Relaxed structures: LaYNi4Sn2

In LaYNi4Sn2, one Ni atom in 16 (next to 1 La, 4 Ni, 3 Sn and 3 Y) was replaced by Fe or Cu. All runs used one cell of 32 atoms, in which the atoms and the lattice relaxed.

LaYNi4Sn2 (P-6m2), relaxed in PBEsol:
{"group": "P-6m2", "cell": {"a": 4.343, "c": 8.866}, "sites": [["La", "1a", 0, 0, 0], ["Ni", "2g", 0, 0, 0.3303], ["Ni", "2h", "1/3", "2/3", 0.19], ["Sn", "2i", "2/3", "1/3", 0.2642], ["Y", "1d", "1/3", "2/3", 0.5]]}

Fe substituting for Ni (next to 1 La, 4 Ni, 3 Sn and 3 Y) in LaYNi4Sn2 (P-6m2), 1 in 16, spin-polarized, relaxed in PBEsol:
{"group": "P3m1", "cell": {"a": 8.67, "c": 8.927}, "sites": [["Fe", "1a", 0, 0, 0.2757], ["La", "1a", 0, 0, 0.0026], ["La", "3d", 0.0101, 0.505, 0.0007], ["Ni", "1a", 0, 0, 0.7016], ["Ni", "1c", "2/3", "1/3", 0.1735], ["Ni", "1c", "2/3", "1/3", 0.8309], ["Ni", "3d", 0.0004, 0.5002, 0.6611], ["Ni", "3d", 0.0019, 0.501, 0.3406], ["Ni", "3d", 0.1673, 0.3346, 0.1979], ["Ni", "3d", 0.1676, 0.3353, 0.8023], ["Sn", "1b", "1/3", "2/3", 0.2711], ["Sn", "1b", "1/3", "2/3", 0.7244], ["Sn", "3d", 0.341, 0.1705, 0.7405], ["Sn", "3d", 0.3425, 0.1712, 0.2634], ["Y", "1c", "2/3", "1/3", 0.5026], ["Y", "3d", 0.1572, 0.3143, 0.4993]]}

Cu substituting for Ni (next to 1 La, 4 Ni, 3 Sn and 3 Y) in LaYNi4Sn2 (P-6m2), 1 in 16, relaxed in PBEsol:
{"group": "P3m1", "cell": {"a": 8.7, "c": 8.862}, "sites": [["Cu", "1a", 0, 0, 0.3557], ["La", "1a", 0, 0, 0], ["La", "3d", 0.5017, 0.0035, 0.9992], ["Ni", "1a", 0, 0, 0.6579], ["Ni", "1c", "2/3", "1/3", 0.1914], ["Ni", "1c", "2/3", "1/3", 0.8037], ["Ni", "3d", 0.0004, 0.5002, 0.3274], ["Ni", "3d", 0.1661, 0.3322, 0.8121], ["Ni", "3d", 0.1665, 0.3331, 0.1885], ["Ni", "3d", 0.5, 0.0001, 0.673], ["Sn", "1b", "1/3", "2/3", 0.2577], ["Sn", "1b", "1/3", "2/3", 0.7439], ["Sn", "3d", 0.3302, 0.1651, 0.7327], ["Sn", "3d", 0.333, 0.1665, 0.2626], ["Y", "1c", "2/3", "1/3", 0.4984], ["Y", "3d", 0.1726, 0.3452, 0.5016]]}

Cu substituting for Ni (next to 1 La, 4 Ni, 3 Sn and 3 Y) in LaYNi4Sn2 (P-6m2), 1 in 16, relaxed in r2SCAN:
{"group": "P3m1", "cell": {"a": 8.713, "c": 9.199}, "sites": [["Cu", "1a", 0, 0, 0.3555], ["La", "1a", 0, 0, 0], ["La", "3d", 0.5014, 0.0028, 0.999], ["Ni", "1a", 0, 0, 0.6569], ["Ni", "1c", "2/3", "1/3", 0.2016], ["Ni", "1c", "2/3", "1/3", 0.7929], ["Ni", "3d", 0.0001, 0.5001, 0.3194], ["Ni", "3d", 0.1661, 0.3323, 0.8025], ["Ni", "3d", 0.1666, 0.3333, 0.199], ["Ni", "3d", 0.5002, 0.0004, 0.6808], ["Sn", "1b", "1/3", "2/3", 0.2587], ["Sn", "1b", "1/3", "2/3", 0.744], ["Sn", "3d", 0.3296, 0.1648, 0.7343], ["Sn", "3d", 0.3323, 0.1661, 0.2604], ["Y", "1c", "2/3", "1/3", 0.4979], ["Y", "3d", 0.1729, 0.3457, 0.5021]]}
